TbMn2OsSi4 (Cmcm)

The starting structure is that of ScOs3B4 (Cmcm), with Sc replaced by Tb, the Os on one of its sites replaced by Mn, and B replaced by Si.

Method
VASP relaxed the atoms and the lattice in PBE, with PBE PAW potentials (Si, Mn_pv, Tb_3, Os), a 520 eV cutoff, Gaussian smearing of 0.1 eV and 7×7×3 k-points along the computed cell's own vectors. The spins are collinear and spin–orbit coupling is left out, so no moment has an orbital part. An atom's moment is the part within a sphere round it, so the atoms' moments needn't add up to the cell's. In a test, a search of spin orders like the one below ended with antiparallel spins for three in four known antiferromagnets, and with parallel ones for seven in eight ferromagnets.

Computing times, on virtual CPUs of a shared Intel Xeon server
Method | k-points | Work | Runs | Total CPU time
PBE (VASP) | 7×7×3 | 1 cell of 16 atoms, relaxed | 5 | 1.9 h
A total includes any relaxation, mostly from another method's geometry, and further runs for band edges, spin states, other properties or references, whose cells and meshes can differ.

The atoms moved far, or the cell changed much in shape, as it relaxed. So its bonds may not be those of the starting structure. The 4f electrons of Tb are frozen in the core, as in Tb³⁺, so no computed moment includes theirs. By Hund's rules the free ion has 9 μB, from spin and orbit together, and a crystal's field can lower that. The PBE formation energy is against the pure elements, each relaxed by the same method, and has no fitted corrections. In a test on known compounds, such values lay typically 0.05 eV per atom from measured enthalpies, and over 0.18 in one case of ten. It doesn't show whether the crystal is stable against other compounds.

Structure
The crystal is orthorhombic (Cmcm). Its 16-atom cell in extended XYZ format, in Å:
16
Lattice="-3.8126 0 0 -1.9063 5.7677 0 0 0 -10.469" pbc="T T T"
Si -1.906 1.705 -2.617
Si -3.813 4.062 -7.852
Si -3.813 4.302 -2.617
Si -1.906 1.466 -7.852
Si -3.813 1.932 -6.298
Si -1.906 3.836 -1.064
Si -1.906 3.836 -4.171
Si -3.813 1.932 -9.405
Mn -3.813 2.437 -4.046
Mn -1.906 3.331 -6.423
Mn -1.906 3.331 -9.281
Mn -3.813 2.437 -1.188
Tb -1.906 0 -5.234
Tb -1.906 0 0
Os -1.906 5.703 -7.852
Os -3.813 0.064 -2.617

Spin moments in μB, without the 4f electrons of Tb, in the same order of atoms:
PBE: −0.01 −0.01 −0.01 −0.01 −0.01 −0.01 −0.01 −0.01 0.22 0.22 0.22 0.22 −0.02 −0.02 −0.01 −0.01

Results
Net spin moment of the 16-atom cell, without the 4f electrons of Tb: PBE gives 0.69 μB
Formation energy: PBE gives −0.491 eV/atom
Volume: PBE gives 14.39 Å³ per atom

In PBE the state given has parallel spins, and no gap or one of under 0.1 eV. Its spins started with sizes of 4 μB on Mn. The crystal was first relaxed from a start with parallel spins, and two other patterns of signs were then tried at that geometry. The first state is the one given. The nearest other had no atom with a moment of 0.1 μB or more, with a net moment of 0.00 μB for this cell, and lay 1 meV per atom of Mn above it. So small a difference leaves the true order open. The relaxation kept the symmetry of the atoms and their starting spins. Any distortions of under 0.02 Å were then averaged out.